Crystal record: CsLiCuAgBr4 (C2)

CsLiCuAgBr4 was built from CsLiCu2Br4 (I222) by replacing 50% of the Cu by Ag in an ordered pattern.

How was it computed?
VASP relaxed the cell in HSE06, with PBE PAW potentials (Li_sv, Cu, Br, Ag, Cs_sv), a 520 eV cutoff, Gaussian smearing of 0.02 eV, 25% exact exchange screened at 0.2 1/Å, and energies, forces and stresses corrected to twice the k-points along each axis by r2SCAN's change. A copy was also relaxed with r2SCAN (VASP) and the machine-learned potential MACE-MPA-0+D3(BJ).

Computing times, on virtual CPUs of a shared Intel Xeon server
Method | k-points | One run
HSE06 (VASP) | 3×3×3 | not given
r2SCAN (VASP) | 5×5×5 | not given
r2SCAN+D3(BJ) (GPAW) | 5×5×5 | 12 min on 6 CPUs
DD-RSH-CAM (VASP) | 3×3×3 | not given
MACE-MPA-0+D3(BJ) | n/a | under 1 s on 1 CPU
One run is the wall time to compute the 8-atom cell from scratch, at fixed geometry with those k-points, plus any analysis of its bands, orbitals and charges, which differs between methods. One run of DD-RSH-CAM (VASP) leaves out the run for its permittivity. Semilocal runs correct the energies, forces and stresses of HSE06 (VASP) for a coarse k-mesh, and a single run's time leaves them out.

The formation energy's elemental references include the Br2 molecule. The HSE06 k-mesh is coarse, which can put its gap about 0.05 eV off.

Where are the atoms?
data_CsLiCuAgBr4
_symmetry_space_group_name_H-M 'C2'
_symmetry_Int_Tables_number 5
_cell_length_a 10.796
_cell_length_b 9.322
_cell_length_c 6.933
_cell_angle_alpha 90
_cell_angle_beta 127.84
_cell_angle_gamma 90
loop_
_atom_site_label
_atom_site_fract_x
_atom_site_fract_y
_atom_site_fract_z
Li1 0 0.502 0
Ag1 0 0.6476 0.5
Cu1 0 0.3415 0.5
Br1 0.1567 0.343 0.3849
Br2 0.328 0.1623 0.0421
Cs1 0 0.9983 0

What is known of its stability?
At 0 K, PBEsol in the program VASP finds almost no stiffness against one strain.

What does the calculation predict?
Method | Band gap (eV) | Formation energy (eV/atom) | Volume per atom (Å³) | Harmonic-mean electron mass (m_e)
HSE06 | 3.63 | −1.203 | 34.43 | n/a
r2SCAN | 2.53 | −1.237 | 32.45 | 0.561
MACE-MPA-0+D3(BJ) | n/a | −1.159 | 31.37 | n/a

In HSE06 the gap is indirect. The hybrid DD-RSH-CAM in the program VASP disagrees on the band gap, giving 5.45 eV.